Magnetic moments of CoFe2CrO6 (C2/m)

The starting structure is that of CoBi2MnO6 (C2), with Bi replaced by Fe, and Mn replaced by Cr.

VASP relaxed the atoms and the lattice in PBE+U, with PBE PAW potentials (O, Cr_pv, Fe_pv, Co), a 520 eV cutoff, Gaussian smearing of 0.05 eV, U = 3.7 eV on Cr d, U = 5.3 eV on Fe d, U = 3.32 eV on Co d and 5×5×3 k-points along the computed cell's own vectors. r2SCAN was run once at that geometry, with no U, from the same starting spins. Its potential for Cr has the 3p shell in the core. The spins are collinear and spin–orbit coupling is left out, so no moment has an orbital part. An atom's moment is the part within a sphere round it, so the atoms' moments needn't add up to the cell's. In a test, such moments on V to Ni lay typically 0.2 to 0.4 μB from measured ordered moments. In a test, a search of spin orders like the one below ended with antiparallel spins for three in four known antiferromagnets, and with parallel ones for seven in eight ferromagnets.

Computing times, on virtual CPUs of a shared Intel Xeon server
Method | k-points | Work | Runs | Total CPU time
PBE+U (VASP) | 5×5×3 | 1 cell of 20 atoms, relaxed | 26 | 37 h
r2SCAN (VASP) | 5×5×3 | 1 cell of 20 atoms, fixed geometry | 1 | 5.3 h
A total includes any relaxation, mostly from another method's geometry, and further runs for band edges, spin states, other properties or references, whose cells and meshes can differ.

The atoms moved far, or the cell changed much in shape, as it relaxed. So its bonds may not be those of the starting structure. The PBE+U formation energy is against the pure elements, each relaxed by the same method but with no U on Cr, Fe or Co. It includes the fitted corrections of Wang et al. (2021) that the Materials Project uses: −0.687 eV for each O, −1.999 eV for each Cr, −2.256 eV for each Fe and −1.638 eV for each Co. In a test on known compounds, such values lay typically 0.05 eV per atom from measured enthalpies, and over 0.18 in one case of ten. It doesn't show whether the crystal is stable against other compounds.

The crystal is monoclinic, C2/m (No. 12), with a = 9.432 Å, b = 5.314 Å, c = 9.582 Å, β = 118.0°. These and the sites are of the conventional cell, and the computed one has 20 atoms.

Element | Site | Position | Spin moment in PBE+U (μB) | Spin moment in r2SCAN (μB)
O | 8j | 0.4086, 0.2421, 0.0751 | 0.13 | 0.17
O | 8j | 0.0925, 0.2580, 0.4241 | −0.12 | −0.17
O | 4i | 0.2168, 0, 0.7679 | −0.21 | −0.26
O | 4i | 0.2253, 0, 0.2706 | 0.16 | 0.23
Cr | 4i | 0.0017, 0, 0.2516 | 2.88 | 2.76
Fe | 4i | 0.2442, 0, 0.0896 | 4.24 | 4.02
Fe | 4i | 0.2433, 0, 0.5910 | −4.22 | −3.99
Co | 2b | 0, 1/2, 0 | −1.90 | −1.75
Co | 2d | 0, 1/2, 1/2 | −1.98 | −1.88

Property | Method and value
Net spin moment of the 20-atom cell | PBE+U gives 2.00 μB, r2SCAN gives 2.00 μB
Formation energy | PBE+U gives −1.617 eV/atom
Volume | PBE+U gives 10.60 Å³ per atom

In PBE+U the state given has antiparallel spins that don't cancel, and a gap at the computed k-points. Its spins started with sizes of 4 μB on Cr, 5 μB on Fe and 4 μB on Co. The crystal was first relaxed from a start with parallel spins, and two other patterns of signs were then tried at that geometry. The lower lay 38 meV per atom of Co, Cr or Fe below the first state, so it was relaxed in its turn and is the one given. The first had parallel spins, with a net moment of 30.00 μB for this cell. An order that wasn't tried may lie lower. The same was done from low starting moments on Co, which ended 9 meV per atom higher, with no moment on Co. The relaxation kept the symmetry of the atoms and their starting spins. Any distortions of under 0.02 Å were then averaged out. The crystal started in the space group C2 and ended in C2/m. That change may belong to this one state at 0 K, and need not be seen in a sample.